Relaxed structures: FeNi7

A uniaxial stress strained FeNi7 along [001]. Positive strain is tensile. Indices refer to the conventional cell of the ordered crystal (Cmmm). On the cubic axes of the simpler crystal in which Fe and Ni aren't told apart, [001] is of the type <110>. The atoms and the rest of the lattice relaxed, so that the only stress is the imposed one.

FeNi7 (Cmmm), -2.4% uniaxial strain along [001], spin-polarized, relaxed in PBEsol (VASP):
{"group": "Cmmm", "cell": {"a": 4.91, "b": 7.039, "c": 4.797}, "sites": [["Fe", "2a", 0, 0, 0], ["Ni", "2b", 0, 0.5, 0], ["Ni", "2c", 0, 0.5, 0.5], ["Ni", "2d", 0, 0, 0.5], ["Ni", "8m", 0.25, 0.25, 0.2508]]}

FeNi7 (Cmmm), -1.2% uniaxial strain along [001], spin-polarized, relaxed in PBEsol (VASP):
{"group": "Cmmm", "cell": {"a": 4.911, "b": 6.989, "c": 4.856}, "sites": [["Fe", "2a", 0, 0, 0], ["Ni", "2b", 0, 0.5, 0], ["Ni", "2c", 0, 0.5, 0.5], ["Ni", "2d", 0, 0, 0.5], ["Ni", "8m", 0.25, 0.25, 0.2508]]}

FeNi7 (Cmmm), +1.2% uniaxial strain along [001], spin-polarized, relaxed in PBEsol (VASP):
{"group": "Cmmm", "cell": {"a": 4.916, "b": 6.886, "c": 4.974}, "sites": [["Fe", "2a", 0, 0, 0], ["Ni", "2b", 0, 0.5, 0], ["Ni", "2c", 0, 0.5, 0.5], ["Ni", "2d", 0, 0, 0.5], ["Ni", "8m", 0.25, 0.25, 0.2506]]}

FeNi7 (Cmmm), +2.4% uniaxial strain along [001], spin-polarized, relaxed in PBEsol (VASP):
{"group": "Cmmm", "cell": {"a": 4.919, "b": 6.834, "c": 5.033}, "sites": [["Fe", "2a", 0, 0, 0], ["Ni", "2b", 0, 0.5, 0], ["Ni", "2c", 0, 0.5, 0.5], ["Ni", "2d", 0, 0, 0.5], ["Ni", "8m", 0.25, 0.25, 0.2504]]}

FeNi7 (Cmmm), +2.4% uniaxial strain along [001], other dimensions held, spin-polarized, relaxed in PBEsol (VASP):
{"group": "Cmmm", "cell": {"a": 4.914, "b": 6.938, "c": 5.033}, "sites": [["Fe", "2a", 0, 0, 0], ["Ni", "2b", 0, 0.5, 0], ["Ni", "2c", 0, 0.5, 0.5], ["Ni", "2d", 0, 0, 0.5], ["Ni", "8m", 0.25, 0.25, 0.2506]]}
